HfTaNb4N6 (Pm)

The starting structure is that of NbN (P6_3/mmc), with 1/6 of the Nb replaced by Hf and 1/6 of the Nb replaced by Ta in one ordered arrangement.

Method
The geometry is from r2SCAN (our DFT code, 500 eV cutoff) under symmetry constraints. Values from the machine-learned potential PET-OMAD-S follow a separate relaxation.

Computing times, on virtual CPUs of a shared Intel Xeon (Granite Rapids) server
Method | k-points | One run
r2SCAN (our DFT code) | 11×6×4 | 2.6 min on 4 CPUs
r2SCAN (VASP) | 11×6×4 | not given
PET-OMAD-S | n/a | under 1 s on 1 CPU
One run is the wall time to compute the 12-atom cell from scratch, at fixed geometry with those k-points, plus any analysis of its bands, orbitals and charges, which differs between methods.

To within 0.02 Å, the relaxed crystal has the higher symmetry Amm2. In a test of crystals so near a higher symmetry, about one in twenty had stopped over 1 meV per atom short of its minimum. The density of states is a broadened average over interpolated bands, and can be 20% or more from the value at the Fermi level itself.

Structure
The crystal is monoclinic (Pm). Its primitive cell in fractional coordinates:
a, b, c = 2.994, 5.563, 7.918 Å; α, β, γ = 90°, 100.91°, 90°
N 0.999 0.2551 0.9981
N 0.999 0.7449 0.9981
N 0.3322 0.2505 0.6644
N 0.3322 0.7495 0.6644
N 0.6691 0.2516 0.3382
N 0.6691 0.7484 0.3382
Nb 0.4441 0.5 0.8884
Nb 0.8866 0 0.7731
Nb 0.778 0.5 0.556
Nb 0.1114 0.5 0.2229
Hf 0.5552 0 0.1103
Ta 0.2241 0 0.448

Properties
Formation energy (eV/atom): r2SCAN gives −1.378, PET-OMAD-S gives −1.420
Volume per atom (Å³): r2SCAN gives 10.79, PET-OMAD-S gives 10.59
Bulk modulus (GPa): PET-OMAD-S gives 286
Density of states within 0.4 eV of E_F (states/eV per atom): r2SCAN gives 0.27

It has no band gap in r2SCAN.

Stability
At 0 K, PET-OMAD-S finds no imaginary vibration in a supercell of 24 atoms.